Relaxed structures: MoRh8

Biaxial strain was applied to MoRh8 in the (001) plane. Positive strain is tensile. The atoms and the rest of the lattice relaxed, so that the only stress is the imposed one.

MoRh8 (I4/mmm), relaxed in PBEsol (GPAW):
{"group": "I4/mmm", "cell": {"a": 8.071, "c": 3.801}, "sites": [["Mo", "2a", 0, 0, 0], ["Rh", "8h", 0.1632, 0.1632, 0.5], ["Rh", "8i", 0, 0.3315, 0]]}

MoRh8 (I4/mmm), -1% biaxial strain in the (001) plane, relaxed in r2SCAN (VASP):
{"group": "I4/mmm", "cell": {"a": 8.023, "c": 3.853}, "sites": [["Mo", "2a", 0, 0, 0], ["Rh", "8h", 0.1633, 0.1633, 0.5], ["Rh", "8i", 0, 0.331, 0]]}

MoRh8 (I4/mmm), -1% biaxial strain in the (001) plane, relaxed in PBEsol (GPAW):
{"group": "I4/mmm", "cell": {"a": 7.99, "c": 3.837}, "sites": [["Mo", "2a", 0, 0, 0], ["Rh", "8h", 0.1636, 0.1636, 0.5], ["Rh", "8i", 0, 0.3312, 0]]}

MoRh8 (I4/mmm), -2% biaxial strain in the (001) plane, relaxed in r2SCAN (VASP):
{"group": "I4/mmm", "cell": {"a": 7.942, "c": 3.89}, "sites": [["Mo", "2a", 0, 0, 0], ["Rh", "8h", 0.1637, 0.1637, 0.5], ["Rh", "8i", 0, 0.3306, 0]]}

MoRh8 (I4/mmm), -2% biaxial strain in the (001) plane, relaxed in PBEsol (GPAW):
{"group": "I4/mmm", "cell": {"a": 7.91, "c": 3.874}, "sites": [["Mo", "2a", 0, 0, 0], ["Rh", "8h", 0.1639, 0.1639, 0.5], ["Rh", "8i", 0, 0.3309, 0]]}

MoRh8 (I4/mmm), -3% biaxial strain in the (001) plane, relaxed in r2SCAN (VASP):
{"group": "I4/mmm", "cell": {"a": 7.861, "c": 3.928}, "sites": [["Mo", "2a", 0, 0, 0], ["Rh", "8h", 0.1641, 0.1641, 0.5], ["Rh", "8i", 0, 0.3303, 0]]}

MoRh8 (I4/mmm), -3% biaxial strain in the (001) plane, relaxed in PBEsol (GPAW):
{"group": "I4/mmm", "cell": {"a": 7.829, "c": 3.912}, "sites": [["Mo", "2a", 0, 0, 0], ["Rh", "8h", 0.1642, 0.1642, 0.5], ["Rh", "8i", 0, 0.3306, 0]]}

MoRh8 (I4/mmm), -3% biaxial strain in the (001) plane, other dimensions held, relaxed in r2SCAN (VASP):
{"group": "I4/mmm", "cell": {"a": 7.861, "c": 3.817}, "sites": [["Mo", "2a", 0, 0, 0], ["Rh", "8h", 0.164, 0.164, 0.5], ["Rh", "8i", 0, 0.3313, 0]]}

MoRh8 (I4/mmm), -3% biaxial strain in the (001) plane, other dimensions held, relaxed in PBEsol (GPAW):
{"group": "I4/mmm", "cell": {"a": 7.829, "c": 3.801}, "sites": [["Mo", "2a", 0, 0, 0], ["Rh", "8h", 0.1642, 0.1642, 0.5], ["Rh", "8i", 0, 0.3314, 0]]}
